Relaxed structures from a DFT study of C on O's site in GeO2 (P42/mnm); neutral

They can include metastable forms, forms that only their symmetry keeps from distorting, and reference structures, such as a clean host or a free molecule. Many lattices were held, and may come from another functional.

A supercell with the defect (1 C, 24 Ge and 47 O atoms), relaxed in r2SCAN:
72
Lattice="-8.8416 0 0 0 -8.8416 0 -4.4208 -4.4208 8.6625" pbc="T T T"
C -7.518 -7.518 0
O -3.066 -7.49 0
O -1.333 -5.788 0
O -5.729 -5.729 0
Ge -4.413 -4.413 0
Ge -0.009 -4.399 0
O -7.49 -3.066 0
O -3.069 -3.069 0
O -1.368 -1.368 0
O -5.788 -1.334 0
Ge -0.051 -0.052 0
Ge -4.398 -0.009 0
O -5.267 -7.992 1.438
Ge -2.214 -6.631 1.449
O -7.99 -5.267 1.437
O -3.545 -5.27 1.448
O -0.867 -3.559 1.446
O -5.27 -3.546 1.448
Ge -6.631 -2.215 1.449
O -3.559 -0.868 1.446
O -0.892 -8 1.468
Ge -6.609 -6.611 1.467
Ge -2.218 -2.219 1.452
O -8.002 -0.895 1.468
O -10.197 -10.196 2.89
O -5.776 -10.192 2.891
Ge -8.835 -8.835 2.897
Ge -4.421 -8.848 2.892
O -7.487 -7.488 2.925
O -3.081 -7.487 2.889
O -10.191 -5.777 2.891
O -5.767 -5.768 2.895
Ge -8.848 -4.422 2.892
Ge -4.417 -4.417 2.886
O -7.485 -3.084 2.889
O -3.072 -3.072 2.885
O -7.986 -9.706 4.337
O -3.562 -9.7 4.33
O -9.706 -7.986 4.337
O -5.279 -7.983 4.332
Ge -6.633 -6.634 4.341
Ge -2.215 -6.636 4.331
O -7.982 -5.279 4.333
O -3.565 -5.286 4.326
O -9.7 -3.562 4.33
O -5.285 -3.565 4.326
Ge -6.635 -2.215 4.331
Ge -2.213 -2.213 4.322
O -3.067 -3.066 5.737
O -10.188 -10.188 5.768
O -5.77 -10.197 5.772
Ge -8.838 -8.838 5.777
Ge -4.427 -8.842 5.771
O -7.493 -7.493 5.777
O -3.066 -7.502 5.773
O -10.197 -5.77 5.772
O -5.775 -5.776 5.773
Ge -8.842 -4.427 5.771
Ge -4.414 -4.414 5.765
O -7.505 -3.065 5.773
O -9.688 -12.412 7.226
O -5.315 -12.423 7.195
Ge -6.635 -11.052 7.214
Ge -11.032 -11.03 7.196
O -12.412 -9.688 7.225
O -7.967 -9.691 7.215
O -9.69 -7.966 7.214
O -5.289 -7.98 7.216
Ge -11.051 -6.635 7.214
Ge -6.64 -6.64 7.21
O -12.421 -5.313 7.195
O -7.979 -5.289 7.216

A supercell with the defect (1 C, 64 Ge and 127 O atoms), relaxed in r2SCAN:
192
Lattice="-8.8416 -8.8416 0 8.8416 -8.8416 0 0 -8.8416 11.55" pbc="T T T"
O -1.335 -14.629 0
Ge -0.007 -13.238 0
O -3.069 -11.911 0
O 1.353 -11.905 0
O -5.788 -10.176 0
O -1.351 -10.193 0
O 3.07 -10.191 0
Ge -4.396 -8.849 0
Ge 0 -8.841 0
Ge 4.42 -8.842 0
C -7.516 -7.516 0
O -3.063 -7.489 0
O 1.352 -7.49 0
O 5.77 -7.489 0
O -1.349 -5.771 0
O 3.07 -5.771 0
O -5.728 -5.728 0
Ge -4.412 -4.411 0
Ge -0.001 -4.421 0
Ge 4.422 -4.42 0
O -3.067 -3.067 0
O 1.353 -3.072 0
O -1.368 -1.367 0
Ge -0.051 -0.051 0
Ge -2.216 -15.475 1.448
O -3.559 -14.119 1.443
O 0.852 -14.107 1.438
O -5.277 -12.4 1.443
O -0.866 -12.399 1.446
Ge -6.634 -11.057 1.448
Ge -2.21 -11.052 1.445
Ge 2.215 -11.05 1.446
O -3.558 -9.708 1.446
O 0.859 -9.701 1.443
O 5.28 -9.701 1.446
O -5.265 -7.99 1.439
O -0.859 -7.982 1.443
O 3.562 -7.983 1.443
Ge -2.208 -6.627 1.446
Ge 2.211 -6.631 1.442
O 0.859 -5.28 1.443
O -0.859 -3.561 1.446
O -0.893 -16.842 1.469
Ge 2.234 -15.45 1.47
O 3.573 -12.388 1.452
Ge 6.624 -11.059 1.456
O -8.001 -9.735 1.469
O -3.547 -5.269 1.452
Ge 0.007 -17.677 2.9
O -3.081 -16.324 2.894
O 1.354 -16.329 2.928
O -1.352 -14.614 2.89
O 3.074 -14.609 2.902
Ge -4.42 -13.262 2.889
Ge -0.006 -13.261 2.892
Ge 4.426 -13.257 2.89
O -7.482 -11.923 2.894
O -3.07 -11.912 2.888
O 1.351 -11.913 2.886
O 5.773 -11.911 2.897
O -5.772 -10.194 2.89
O -1.352 -10.193 2.887
O 3.067 -10.189 2.89
O 7.488 -10.195 2.894
Ge -4.419 -8.848 2.893
Ge 0 -8.842 2.885
Ge 4.42 -8.84 2.889
O -3.07 -7.491 2.886
O 1.352 -7.49 2.883
O -1.348 -5.774 2.89
O 3.071 -5.771 2.884
Ge 0.001 -4.422 2.889
O 0.855 -18.548 4.341
O -0.865 -16.828 4.341
O 3.566 -16.824 4.335
Ge -2.211 -15.474 4.334
Ge 2.205 -15.478 4.348
O -3.561 -14.12 4.332
O 0.859 -14.117 4.334
O 5.28 -14.121 4.333
O -5.278 -12.402 4.332
O -0.861 -12.403 4.332
O 3.562 -12.403 4.333
O 7.984 -12.404 4.333
Ge -6.632 -11.053 4.334
Ge -2.211 -11.053 4.33
Ge 2.21 -11.053 4.331
Ge 6.634 -11.049 4.336
O -3.561 -9.703 4.333
O 0.857 -9.703 4.327
O 5.279 -9.699 4.333
O -0.861 -7.984 4.327
O 3.56 -7.982 4.331
Ge -2.211 -6.632 4.331
Ge 2.21 -6.631 4.325
O 0.859 -5.281 4.331
O -1.352 -19.035 5.78
Ge -0.001 -17.684 5.782
Ge 4.42 -17.683 5.777
O -3.071 -16.331 5.777
O 1.349 -16.334 5.789
O -5.773 -14.614 5.77
O -1.352 -14.614 5.776
O 3.069 -14.614 5.78
Ge -4.42 -13.262 5.774
Ge 0 -13.263 5.776
Ge 4.421 -13.262 5.776
O -7.49 -11.912 5.777
O -3.069 -11.911 5.774
O 1.352 -11.913 5.773
O 5.773 -11.91 5.776
O -5.772 -10.193 5.776
O -1.352 -10.193 5.77
O 3.069 -10.193 5.774
Ge -0.001 -8.843 5.768
Ge 4.42 -8.841 5.774
O -3.071 -7.49 5.773
O 1.35 -7.492 5.761
O -1.352 -5.772 5.774
Ge 0 -4.421 5.774
O -0.861 -21.244 7.217
Ge -2.211 -19.894 7.22
Ge 2.21 -19.894 7.219
O -3.561 -18.544 7.218
O 0.857 -18.544 7.223
O -5.276 -16.824 7.216
O -0.861 -16.826 7.223
O 3.56 -16.824 7.219
Ge -6.636 -15.478 7.202
Ge -2.211 -15.473 7.219
Ge 2.21 -15.473 7.225
Ge 6.63 -15.474 7.216
O -7.983 -14.117 7.216
O -3.561 -14.121 7.217
O 0.859 -14.123 7.219
O 5.28 -14.12 7.218
O -5.279 -12.403 7.217
O -0.858 -12.404 7.217
O 3.563 -12.403 7.218
Ge 2.209 -11.053 7.216
Ge -2.207 -11.049 7.214
O -3.562 -9.699 7.217
O 0.855 -9.707 7.209
O -0.865 -7.986 7.209
O -7.488 -16.329 8.622
O -5.767 -14.609 8.649
Ge -0.006 -22.102 8.658
O -3.07 -20.753 8.662
O 1.351 -20.754 8.664
O -1.352 -19.035 8.663
O 3.067 -19.031 8.66
Ge -4.419 -17.689 8.658
Ge 0 -17.683 8.665
Ge 4.42 -17.682 8.661
O -3.071 -16.333 8.664
O 1.352 -16.331 8.667
O 5.761 -16.324 8.656
O -1.348 -14.616 8.66
O 3.071 -14.612 8.666
O 7.489 -14.614 8.66
Ge -4.416 -13.257 8.66
Ge 0.001 -13.263 8.661
Ge 4.421 -13.262 8.661
O -3.069 -11.911 8.653
O 1.359 -11.923 8.656
O -1.354 -10.195 8.656
O 3.069 -10.194 8.66
Ge 0.006 -8.835 8.65
O 0.852 -22.948 10.111
O -0.866 -21.241 10.104
O 3.573 -21.23 10.098
Ge -2.21 -19.893 10.106
Ge 2.215 -19.892 10.104
O -3.558 -18.549 10.104
O 0.859 -18.542 10.107
O 5.28 -18.543 10.104
O -5.266 -16.832 10.112
O -0.859 -16.824 10.107
O 3.562 -16.824 10.107
O 7.949 -16.842 10.081
Ge -2.209 -15.468 10.104
Ge 2.211 -15.473 10.108
Ge 6.626 -15.475 10.102
Ge -6.609 -15.449 10.08
O -3.547 -14.111 10.098
O 0.859 -14.121 10.107
O 5.283 -14.119 10.108
O -0.859 -12.403 10.104
O 3.565 -12.4 10.108
Ge -2.217 -11.059 10.094
Ge 2.208 -11.057 10.102
O 0.841 -9.734 10.082

A supercell with the defect (1 C, 24 Ge and 47 O atoms), relaxed in HSE06:
72
Lattice="-8.834 0 0 0 -8.834 0 -4.417 -4.417 8.6365" pbc="T T T"
C -7.508 -7.508 0
O -3.062 -7.481 0
O -1.333 -5.784 0
O -5.724 -5.724 0
Ge -4.409 -4.409 0
Ge -0.008 -4.394 0
O -7.481 -3.062 0
O -3.064 -3.064 0
O -1.367 -1.367 0
O -5.784 -1.333 0
Ge -0.053 -0.052 0
Ge -4.394 -0.008 0
O -5.263 -7.986 1.433
Ge -2.211 -6.624 1.445
O -7.986 -5.264 1.432
O -3.543 -5.263 1.444
O -0.864 -3.556 1.442
O -5.264 -3.543 1.444
Ge -6.625 -2.211 1.445
Ge -2.216 -2.216 1.448
O -3.556 -0.864 1.442
O -0.887 -7.992 1.462
Ge -6.599 -6.601 1.466
O -7.994 -0.889 1.462
O -10.189 -10.188 2.881
O -5.771 -10.183 2.882
Ge -8.826 -8.826 2.887
Ge -4.416 -8.839 2.883
O -7.478 -7.478 2.917
O -3.077 -7.478 2.881
O -10.183 -5.771 2.882
O -5.761 -5.762 2.888
Ge -8.839 -4.417 2.883
Ge -4.411 -4.411 2.878
O -7.477 -3.079 2.881
O -3.068 -3.067 2.876
O -7.979 -9.695 4.323
O -3.56 -9.689 4.317
O -9.695 -7.979 4.323
O -5.273 -7.976 4.32
Ge -6.627 -6.627 4.329
Ge -2.212 -6.629 4.318
O -7.976 -5.272 4.32
O -3.562 -5.278 4.314
O -9.69 -3.559 4.317
O -5.278 -3.562 4.314
Ge -6.629 -2.212 4.318
Ge -2.21 -2.21 4.308
O -10.179 -10.178 5.749
Ge -4.409 -4.409 5.749
O -3.061 -3.061 5.72
O -5.766 -10.188 5.755
Ge -8.828 -8.828 5.759
Ge -4.422 -8.833 5.754
O -7.484 -7.484 5.761
O -3.061 -7.494 5.756
O -10.188 -5.766 5.754
O -5.771 -5.772 5.756
Ge -8.834 -4.422 5.754
O -7.496 -3.06 5.756
O -9.681 -12.403 7.205
O -5.306 -12.41 7.175
Ge -11.018 -11.016 7.171
Ge -6.629 -11.042 7.192
O -12.403 -9.68 7.204
O -7.961 -9.68 7.193
O -9.68 -7.96 7.193
O -5.281 -7.973 7.195
Ge -11.042 -6.628 7.192
Ge -6.633 -6.633 7.189
O -12.409 -5.304 7.175
O -7.973 -5.281 7.195

A supercell with the defect (1 C, 24 Ge and 47 O atoms), relaxed in PBEsol:
72
Lattice="-8.8986 0 0 0 -8.8986 0 -4.4493 -4.4493 8.7285" pbc="T T T"
C -7.565 -7.565 0
O -3.081 -7.537 0.001
O -5.768 -5.767 0
O -1.344 -5.824 0
Ge -4.442 -4.442 0
Ge -0.009 -4.425 0
O -7.537 -3.081 0
O -3.086 -3.085 0
O -1.374 -1.374 0
O -5.824 -1.344 0
Ge -4.425 -0.009 0
Ge -0.044 -0.044 0
O -5.297 -8.044 1.449
O -8.043 -5.296 1.448
O -0.892 -8.048 1.479
Ge -6.656 -6.659 1.475
Ge -2.227 -6.671 1.46
O -3.568 -5.301 1.459
O -5.301 -3.569 1.459
O -0.871 -3.58 1.458
Ge -6.672 -2.228 1.46
Ge -2.231 -2.232 1.463
O -8.052 -0.896 1.48
O -3.581 -0.872 1.458
O -10.263 -10.261 2.912
O -5.814 -10.258 2.913
Ge -8.89 -8.89 2.921
Ge -4.447 -8.905 2.914
O -7.534 -7.535 2.949
O -3.097 -7.533 2.911
O -10.257 -5.814 2.913
O -5.807 -5.808 2.914
Ge -8.905 -4.448 2.914
Ge -4.446 -4.446 2.907
O -7.531 -3.102 2.911
O -3.09 -3.09 2.907
O -8.039 -9.767 4.371
O -3.586 -9.76 4.364
O -9.768 -8.039 4.371
O -5.311 -8.035 4.365
Ge -6.676 -6.675 4.373
Ge -2.228 -6.678 4.364
O -8.034 -5.31 4.366
O -3.59 -5.319 4.357
O -9.759 -3.584 4.363
O -5.318 -3.589 4.358
Ge -6.678 -2.228 4.364
Ge -2.226 -2.226 4.355
O -10.257 -10.256 5.814
O -5.809 -10.263 5.815
Ge -8.895 -8.895 5.822
Ge -4.456 -8.896 5.815
O -7.539 -7.539 5.821
O -3.084 -7.546 5.818
O -10.263 -5.807 5.815
O -5.812 -5.813 5.817
Ge -8.897 -4.455 5.815
Ge -4.441 -4.441 5.807
O -7.551 -3.082 5.818
O -3.086 -3.084 5.78
O -5.345 -12.501 7.249
O -12.498 -5.341 7.249
O -9.746 -12.492 7.281
Ge -11.108 -11.105 7.254
Ge -6.677 -11.121 7.269
O -8.018 -9.75 7.27
O -12.494 -9.746 7.28
O -9.75 -8.018 7.27
O -5.321 -8.03 7.271
Ge -11.12 -6.676 7.269
Ge -6.681 -6.68 7.266
O -8.03 -5.32 7.271
